Relaxed structures: ZrWCoSi2

One point defect at a time was put into ZrWCoSi2: Si vacancy; Co vacancy; Si-on-W antisite. The perfect cell has 25 atoms. Its lattice was held, and the atoms relaxed.

ZrWCoSi2 (I-4m2), spin-polarized, relaxed in r2SCAN:
{"group": "I-4m2", "cell": {"a": 3.742, "c": 10.875}, "sites": [["Co", "2c", 0, 0.5, 0.25], ["Si", "4e", 0, 0, 0.3937], ["W", "2d", 0, 0.5, 0.75], ["Zr", "2a", 0, 0, 0]]}

A neutral Si vacancy in ZrWCoSi2 (I-4m2), 25-atom cell, spin-polarized, relaxed in r2SCAN:
{"group": "I-4", "cell": {"a": 8.366, "c": 10.875}, "sites": [["Co", "2d", 0, 0.5, 0.75], ["Co", "8g", 0.1247, 0.2244, 0.2371], ["Si", "2b", 0, 0, 0.5], ["Si", "8g", 0.0975, 0.7152, 0.1116], ["Si", "8g", 0.1005, 0.6929, 0.8773], ["W", "2c", 0, 0.5, 0.25], ["W", "8g", 0.0741, 0.1458, 0.714], ["Zr", "2a", 0, 0, 0], ["Zr", "8g", 0.1077, 0.686, 0.5107]]}

A neutral Si vacancy in ZrWCoSi2 (I-4m2), 25-atom cell, spin-polarized, relaxed in PBEsol:
{"group": "I-4", "cell": {"a": 8.342, "c": 10.724}, "sites": [["Co", "2d", 0, 0.5, 0.75], ["Co", "8g", 0.1194, 0.2256, 0.2322], ["Si", "2b", 0, 0, 0.5], ["Si", "8g", 0.1011, 0.6934, 0.8773], ["Si", "8g", 0.1026, 0.7161, 0.1129], ["W", "2c", 0, 0.5, 0.25], ["W", "8g", 0.071, 0.145, 0.7112], ["Zr", "2a", 0, 0, 0], ["Zr", "8g", 0.1064, 0.6839, 0.5074]]}

A neutral Co vacancy in ZrWCoSi2 (I-4m2), 25-atom cell, spin-polarized, relaxed in r2SCAN:
{"group": "I-4", "cell": {"a": 8.366, "c": 10.875}, "sites": [["Co", "8g", 0.0983, 0.6955, 0.4981], ["Si", "4f", 0, 0.5, 0.6379], ["Si", "8g", 0.0926, 0.1959, 0.1521], ["Si", "8g", 0.1055, 0.2059, 0.3651], ["W", "2b", 0, 0, 0.5], ["W", "8g", 0.0945, 0.7205, 0.9964], ["Zr", "2c", 0, 0.5, 0.25], ["Zr", "8g", 0.101, 0.2013, 0.7422]]}

A neutral Co vacancy in ZrWCoSi2 (I-4m2), 25-atom cell, spin-polarized, relaxed in PBEsol:
{"group": "I-4", "cell": {"a": 8.342, "c": 10.724}, "sites": [["Co", "8g", 0.0902, 0.697, 0.4915], ["Si", "4f", 0, 0.5, 0.6296], ["Si", "8g", 0.097, 0.205, 0.1606], ["Si", "8g", 0.1194, 0.2136, 0.3764], ["W", "2b", 0, 0, 0.5], ["W", "8g", 0.0818, 0.7412, 0.993], ["Zr", "2c", 0, 0.5, 0.25], ["Zr", "8g", 0.0998, 0.2056, 0.7351]]}

A neutral Si-on-W antisite in ZrWCoSi2 (I-4m2), 25-atom cell, spin-polarized, relaxed in r2SCAN:
{"group": "I-4", "cell": {"a": 8.366, "c": 10.875}, "sites": [["Co", "2d", 0, 0.5, 0.75], ["Co", "8g", 0.0859, 0.2153, 0.2566], ["Si", "2c", 0, 0.5, 0.25], ["Si", "4e", 0, 0, 0.3895], ["Si", "8g", 0.1022, 0.7037, 0.1137], ["Si", "8g", 0.1089, 0.7105, 0.8985], ["W", "8g", 0.0898, 0.2121, 0.7491], ["Zr", "2a", 0, 0, 0], ["Zr", "8g", 0.0997, 0.6981, 0.5017]]}

A neutral Si-on-W antisite in ZrWCoSi2 (I-4m2), 25-atom cell, spin-polarized, relaxed in PBEsol:
{"group": "I-4", "cell": {"a": 8.342, "c": 10.724}, "sites": [["Co", "2d", 0, 0.5, 0.75], ["Co", "8g", 0.0871, 0.2146, 0.2575], ["Si", "2c", 0, 0.5, 0.25], ["Si", "4e", 0, 0, 0.3896], ["Si", "8g", 0.102, 0.7047, 0.115], ["Si", "8g", 0.1096, 0.7098, 0.8987], ["W", "8g", 0.0882, 0.2119, 0.7488], ["Zr", "2a", 0, 0, 0], ["Zr", "8g", 0.0991, 0.6983, 0.5012]]}
